Hf2Co2Au (P4/mbm)

The starting structure is a calculated one from the Open Quantum Materials Database.

We optimised the atoms and lattice with plane-wave r2SCAN in our DFT code, keeping the symmetry. We then ran the hybrid HSE06 (our DFT code) on the result. For comparison we relaxed it with PBEsol (our DFT code) and the machine-learned potential PET-OMat-S.

Computing times, on virtual CPUs of a shared AMD EPYC server
Method | k-points | One run
r2SCAN (our DFT code) | 4×4×9 | 84 s on 1 CPU
r2SCAN (VASP) | 4×4×9 | not given
PBEsol (our DFT code) | 4×4×9 | 55 s on 1 CPU
HLE17 (VASP) | 4×4×9 | not given
r2SCAN (our DFT code, second run) | 4×4×9 | 70 s on 2 CPUs
HSE06 (our DFT code) | 4×4×9 | 2.6 min on 6 CPUs
HSE03 (our DFT code) | 4×4×9 | 2.5 min on 6 CPUs
PET-OMat-S | n/a | 1 s on 1 CPU
One run is the wall time to compute the 10-atom cell from scratch, at fixed geometry with those k-points, plus any analysis of its bands, orbitals and charges, which differs between methods.

The properties listed below are for a state with no moment on Co. HSE06 tends to make a metal's bands too wide and its moments too large, so a GGA is often nearer to measurement. The density of states is a broadened average over interpolated bands, and can be 20% or more from the value at the Fermi level itself.

Property | r2SCAN | HSE06 | PBEsol | PET-OMat-S
Formation energy (eV/atom) | −0.345 | n/a | −0.461 | −0.457
Volume per atom (Å³) | 15.60 | n/a | 15.35 | 15.92
Bulk modulus (GPa) | n/a | n/a | 180 | 159
Density of states at E_F (states/eV per atom) | 0.90 | 0.59 | 0.93 | n/a
Shear modulus (GPa) | n/a | n/a | 63 | 52
Debye temperature from elasticity (K) | n/a | n/a | 281 | 256

It has no band gap in r2SCAN. It has none in HSE06 or HSE03 either.

At 0 K, PBEsol finds no imaginary vibration at the zone centre.

data_Hf2Co2Au
_symmetry_space_group_name_H-M 'P4/mbm'
_symmetry_Int_Tables_number 127
_cell_length_a 7.018
_cell_length_b 7.018
_cell_length_c 3.169
_cell_angle_alpha 90
_cell_angle_beta 90
_cell_angle_gamma 90
loop_
_atom_site_label
_atom_site_fract_x
_atom_site_fract_y
_atom_site_fract_z
Co1 0.1309 0.3691 0.5
Hf1 0.3332 0.1668 0
Au1 0 0 0.5